Relaxed structures: KNa2P

Films of KNa2P with (110) faces were cut to different thicknesses. Each has the bulk's composition, and bare surfaces. Indices refer to the conventional cell of the ordered crystal (Fm-3m). The in-plane lattice was held at the bulk's, and all atoms relaxed.

KNa2P (Fm-3m), relaxed in HSE06 (VASP):
{"group": "Fm-3m", "cell": {"a": 7.192}, "sites": [["K", "4a", 0, 0, 0], ["Na", "8c", 0.25, 0.25, 0.25], ["P", "4b", 0, 0, 0.5]]}

The (110) surface of KNa2P (Fm-3m), 5.1 Å film, relaxed in HSE06 (VASP):
8
Lattice="5.0855 0 0 0 7.1919 0 0 0 15.5306" pbc="T T F"
K 2.543 3.596 5.908
Na 0 1.435 6.73
Na 0 5.756 6.73
P 2.543 0 6.987
P 0 3.596 8.544
Na 2.543 2.16 8.801
Na 2.543 5.031 8.801
K 0 0 9.623

The (110) surface of KNa2P (Fm-3m), 5.1 Å film, relaxed in PBEsol (GPAW):
8
Lattice="5.0609 0 0 0 7.1573 0 0 0 15.5306" pbc="T T F"
K 2.53 3.579 5.951
Na 0 1.435 6.698
Na 0 5.722 6.698
P 2.53 0 7.006
P 0 3.579 8.525
Na 2.53 2.143 8.833
Na 2.53 5.014 8.833
K 0 0 9.58

The (110) surface of KNa2P (Fm-3m), 5.1 Å film, relaxed in r2SCAN (VASP):
8
Lattice="5.0675 0 0 0 7.1665 0 0 0 15.5306" pbc="T T F"
K 2.534 3.583 5.897
Na 0 1.425 6.732
Na 0 5.741 6.732
P 2.534 0 6.986
P 0 3.583 8.544
Na 2.534 2.158 8.799
Na 2.534 5.008 8.799
K 0 0 9.634

The (110) surface of KNa2P (Fm-3m), 7.6 Å film, relaxed in HSE06 (VASP):
12
Lattice="5.0855 0 0 0 7.1919 0 0 0 18.0613" pbc="T T F"
Na 0 1.417 6.283
Na 0 5.775 6.283
K 2.543 3.596 6.446
P 2.543 0 6.613
K 0 0 9.031
Na 2.543 1.791 9.031
P 0 3.596 9.031
Na 2.543 5.401 9.031
P 2.543 0 11.448
K 2.543 3.596 11.616
Na 0 1.417 11.778
Na 0 5.775 11.778

The (110) surface of KNa2P (Fm-3m), 7.6 Å film, relaxed in PBEsol (GPAW):
12
Lattice="5.0609 0 0 0 7.1573 0 0 0 18.0613" pbc="T T F"
Na 0 1.422 6.281
Na 0 5.736 6.281
K 2.53 3.579 6.454
P 2.53 0 6.645
K 0 0 9.031
Na 2.53 1.787 9.031
P 0 3.579 9.031
Na 2.53 5.37 9.031
P 2.53 0 11.417
K 2.53 3.579 11.608
Na 0 1.422 11.781
Na 0 5.736 11.781

The (110) surface of KNa2P (Fm-3m), 7.6 Å film, relaxed in r2SCAN (VASP):
12
Lattice="5.0675 0 0 0 7.1665 0 0 0 18.0613" pbc="T T F"
Na 0 1.415 6.279
Na 0 5.751 6.279
K 2.534 3.583 6.471
P 2.534 0 6.632
K 0 0 9.031
Na 2.534 1.781 9.031
P 0 3.583 9.031
Na 2.534 5.386 9.031
P 2.534 0 11.43
K 2.534 3.583 11.59
Na 0 1.415 11.782
Na 0 5.751 11.782

The (110) surface of KNa2P (Fm-3m), 10.1 Å film, relaxed in HSE06 (VASP):
16
Lattice="5.0855 0 0 0 7.1919 0 0 0 20.5919" pbc="T T F"
K 2.543 3.596 5.167
P 2.543 0 6.206
Na 0 1.427 6.334
Na 0 5.765 6.334
Na 2.543 2.016 8.169
Na 2.543 5.176 8.169
P 0 3.596 8.352
K 0 0 9.519
K 2.543 3.596 11.073
P 2.543 0 12.24
Na 0 1.58 12.423
Na 0 5.612 12.423
Na 2.543 2.169 14.258
Na 2.543 5.023 14.258
P 0 3.596 14.386
K 0 0 15.425

The (110) surface of KNa2P (Fm-3m), 10.1 Å film, relaxed in PBEsol (GPAW):
16
Lattice="5.0609 0 0 0 7.1573 0 0 0 20.5919" pbc="T T F"
K 2.53 3.579 5.227
P 2.53 0 6.262
Na 0 1.436 6.367
Na 0 5.721 6.367
Na 2.53 1.993 8.242
Na 2.53 5.165 8.242
P 0 3.579 8.425
K 0 0 9.506
K 2.53 3.579 11.086
P 2.53 0 12.167
Na 0 1.586 12.35
Na 0 5.571 12.35
Na 2.53 2.142 14.225
Na 2.53 5.015 14.225
P 0 3.579 14.33
K 0 0 15.365

The (110) surface of KNa2P (Fm-3m), 10.1 Å film, relaxed in r2SCAN (VASP):
16
Lattice="5.0675 0 0 0 7.1665 0 0 0 20.5919" pbc="T T F"
K 2.534 3.583 5.241
P 2.534 0 6.282
Na 0 1.429 6.369
Na 0 5.738 6.369
Na 2.534 2.004 8.248
Na 2.534 5.162 8.248
P 0 3.583 8.408
K 0 0 9.494
K 2.534 3.583 11.098
P 2.534 0 12.184
Na 0 1.579 12.344
Na 0 5.587 12.344
Na 2.534 2.155 14.223
Na 2.534 5.012 14.223
P 0 3.583 14.31
K 0 0 15.351

The (110) surface of KNa2P (Fm-3m), 12.7 Å film, relaxed in HSE06 (VASP):
20
Lattice="5.0855 0 0 0 7.1919 0 0 0 23.1226" pbc="T T F"
K 2.543 3.596 6.169
Na 0 1.448 6.459
Na 0 5.744 6.459
P 2.543 0 6.649
Na 2.543 1.839 8.915
P 0 3.596 8.869
Na 2.543 5.353 8.915
K 0 0 9.154
P 2.543 0 11.561
Na 0 1.809 11.561
K 2.543 3.596 11.561
Na 0 5.383 11.561
K 0 0 13.968
Na 2.543 1.839 14.208
Na 2.543 5.353 14.208
P 0 3.596 14.253
P 2.543 0 16.473
Na 0 1.448 16.664
Na 0 5.744 16.664
K 2.543 3.596 16.953

The (110) surface of KNa2P (Fm-3m), 12.7 Å film, relaxed in PBEsol (GPAW):
20
Lattice="5.0609 0 0 0 7.1573 0 0 0 23.1226" pbc="T T F"
K 2.53 3.579 6.241
Na 0 1.443 6.426
Na 0 5.714 6.426
P 2.53 0 6.677
Na 2.53 1.825 8.94
P 0 3.579 8.888
Na 2.53 5.332 8.94
K 0 0 9.133
P 2.53 0 11.561
Na 0 1.79 11.561
K 2.53 3.579 11.561
Na 0 5.367 11.561
K 0 0 13.99
Na 2.53 1.825 14.183
P 0 3.579 14.235
Na 2.53 5.332 14.183
P 2.53 0 16.446
Na 0 1.443 16.696
Na 0 5.714 16.696
K 2.53 3.579 16.881

The (110) surface of KNa2P (Fm-3m), 12.7 Å film, relaxed in r2SCAN (VASP):
20
Lattice="5.0675 0 0 0 7.1665 0 0 0 23.1226" pbc="T T F"
K 2.534 3.583 6.198
Na 0 1.443 6.463
Na 0 5.723 6.463
P 2.534 0 6.67
Na 2.534 1.833 8.928
P 0 3.583 8.891
Na 2.534 5.334 8.928
K 0 0 9.156
P 2.534 0 11.561
Na 0 1.804 11.561
K 2.534 3.583 11.561
Na 0 5.362 11.561
K 0 0 13.967
Na 2.534 1.833 14.195
P 0 3.583 14.232
Na 2.534 5.334 14.195
P 2.534 0 16.453
Na 0 1.443 16.659
Na 0 5.723 16.659
K 2.534 3.583 16.925
